Relaxed structures: PdAl

In PdAl, one Pd atom in 16 was replaced by Mn, Cd or Sn. All runs used one cell of 32 atoms, in which the atoms and the lattice relaxed.

Mn substituting for Pd in PdAl (Pm-3m), 1 in 16, relaxed in r2SCAN:
{"group": "Fm-3m", "cell": {"a": 12.167}, "sites": [["Al", "32f", 0.1216, 0.1216, 0.1216], ["Al", "32f", 0.1246, 0.1246, 0.3754], ["Mn", "4a", 0, 0, 0], ["Pd", "4b", 0, 0, 0.5], ["Pd", "8c", 0.25, 0.25, 0.25], ["Pd", "24d", 0, 0.25, 0.25], ["Pd", "24e", 0, 0, 0.247]]}

Mn substituting for Pd in PdAl (Pm-3m), 1 in 16, relaxed in PBEsol:
{"group": "Fm-3m", "cell": {"a": 12.132}, "sites": [["Al", "32f", 0.1219, 0.1219, 0.1219], ["Al", "32f", 0.1247, 0.1247, 0.3753], ["Mn", "4a", 0, 0, 0], ["Pd", "4b", 0, 0, 0.5], ["Pd", "8c", 0.25, 0.25, 0.25], ["Pd", "24d", 0, 0.25, 0.25], ["Pd", "24e", 0, 0, 0.2473]]}

Mn substituting for Pd in PdAl (Pm-3m), 1 in 16, relaxed in HSE06:
{"group": "Fm-3m", "cell": {"a": 12.171}, "sites": [["Al", "32f", 0.1213, 0.1213, 0.1213], ["Al", "32f", 0.1245, 0.1245, 0.3755], ["Mn", "4a", 0, 0, 0], ["Pd", "4b", 0, 0, 0.5], ["Pd", "8c", 0.25, 0.25, 0.25], ["Pd", "24d", 0, 0.25, 0.25], ["Pd", "24e", 0, 0, 0.2465]]}

Mn substituting for Pd in PdAl (Pm-3m), 1 in 16, relaxed in HISS:
{"group": "Fm-3m", "cell": {"a": 12.153}, "sites": [["Al", "32f", 0.1219, 0.1219, 0.1219], ["Al", "32f", 0.1246, 0.1246, 0.3754], ["Mn", "4a", 0, 0, 0], ["Pd", "4b", 0, 0, 0.5], ["Pd", "8c", 0.25, 0.25, 0.25], ["Pd", "24d", 0, 0.25, 0.25], ["Pd", "24e", 0, 0, 0.2469]]}

Cd substituting for Pd in PdAl (Pm-3m), 1 in 16, relaxed in r2SCAN:
{"group": "Fm-3m", "cell": {"a": 12.265}, "sites": [["Al", "32f", 0.124, 0.124, 0.376], ["Al", "32f", 0.1298, 0.1298, 0.1298], ["Cd", "4a", 0, 0, 0], ["Pd", "4b", 0, 0, 0.5], ["Pd", "8c", 0.25, 0.25, 0.25], ["Pd", "24d", 0, 0.25, 0.25], ["Pd", "24e", 0, 0, 0.2472]]}

Cd substituting for Pd in PdAl (Pm-3m), 1 in 16, relaxed in PBEsol:
{"group": "Fm-3m", "cell": {"a": 12.228}, "sites": [["Al", "32f", 0.124, 0.124, 0.376], ["Al", "32f", 0.1296, 0.1296, 0.1296], ["Cd", "4a", 0, 0, 0], ["Pd", "4b", 0, 0, 0.5], ["Pd", "8c", 0.25, 0.25, 0.25], ["Pd", "24d", 0, 0.25, 0.25], ["Pd", "24e", 0, 0, 0.2475]]}

Cd substituting for Pd in PdAl (Pm-3m), 1 in 16, relaxed in HSE06:
{"group": "Fm-3m", "cell": {"a": 12.274}, "sites": [["Al", "32f", 0.1239, 0.1239, 0.3761], ["Al", "32f", 0.1302, 0.1302, 0.1302], ["Cd", "4a", 0, 0, 0], ["Pd", "4b", 0, 0, 0.5], ["Pd", "8c", 0.25, 0.25, 0.25], ["Pd", "24d", 0, 0.25, 0.25], ["Pd", "24e", 0, 0, 0.2468]]}

Cd substituting for Pd in PdAl (Pm-3m), 1 in 16, relaxed in HISS:
{"group": "Fm-3m", "cell": {"a": 12.252}, "sites": [["Al", "32f", 0.1239, 0.1239, 0.3761], ["Al", "32f", 0.1302, 0.1302, 0.1302], ["Cd", "4a", 0, 0, 0], ["Pd", "4b", 0, 0, 0.5], ["Pd", "8c", 0.25, 0.25, 0.25], ["Pd", "24d", 0, 0.25, 0.25], ["Pd", "24e", 0, 0, 0.2468]]}

Sn substituting for Pd in PdAl (Pm-3m), 1 in 16, relaxed in r2SCAN:
{"group": "Fm-3m", "cell": {"a": 12.299}, "sites": [["Al", "32f", 0.1235, 0.1235, 0.3765], ["Al", "32f", 0.1317, 0.1317, 0.1317], ["Pd", "4b", 0, 0, 0.5], ["Pd", "8c", 0.25, 0.25, 0.25], ["Pd", "24d", 0, 0.25, 0.25], ["Pd", "24e", 0, 0, 0.2482], ["Sn", "4a", 0, 0, 0]]}

Sn substituting for Pd in PdAl (Pm-3m), 1 in 16, relaxed in PBEsol:
{"group": "Fm-3m", "cell": {"a": 12.266}, "sites": [["Al", "32f", 0.1235, 0.1235, 0.3765], ["Al", "32f", 0.1317, 0.1317, 0.1317], ["Pd", "4b", 0, 0, 0.5], ["Pd", "8c", 0.25, 0.25, 0.25], ["Pd", "24d", 0, 0.25, 0.25], ["Pd", "24e", 0, 0, 0.2483], ["Sn", "4a", 0, 0, 0]]}

Sn substituting for Pd in PdAl (Pm-3m), 1 in 16, relaxed in HSE06:
{"group": "Fm-3m", "cell": {"a": 12.306}, "sites": [["Al", "32f", 0.1233, 0.1233, 0.3767], ["Al", "32f", 0.132, 0.132, 0.132], ["Pd", "4b", 0, 0, 0.5], ["Pd", "8c", 0.25, 0.25, 0.25], ["Pd", "24d", 0, 0.25, 0.25], ["Pd", "24e", 0, 0, 0.2479], ["Sn", "4a", 0, 0, 0]]}

Sn substituting for Pd in PdAl (Pm-3m), 1 in 16, relaxed in HISS:
{"group": "Fm-3m", "cell": {"a": 12.282}, "sites": [["Al", "32f", 0.1233, 0.1233, 0.3767], ["Al", "32f", 0.1319, 0.1319, 0.1319], ["Pd", "4b", 0, 0, 0.5], ["Pd", "8c", 0.25, 0.25, 0.25], ["Pd", "24d", 0, 0.25, 0.25], ["Pd", "24e", 0, 0, 0.2478], ["Sn", "4a", 0, 0, 0]]}
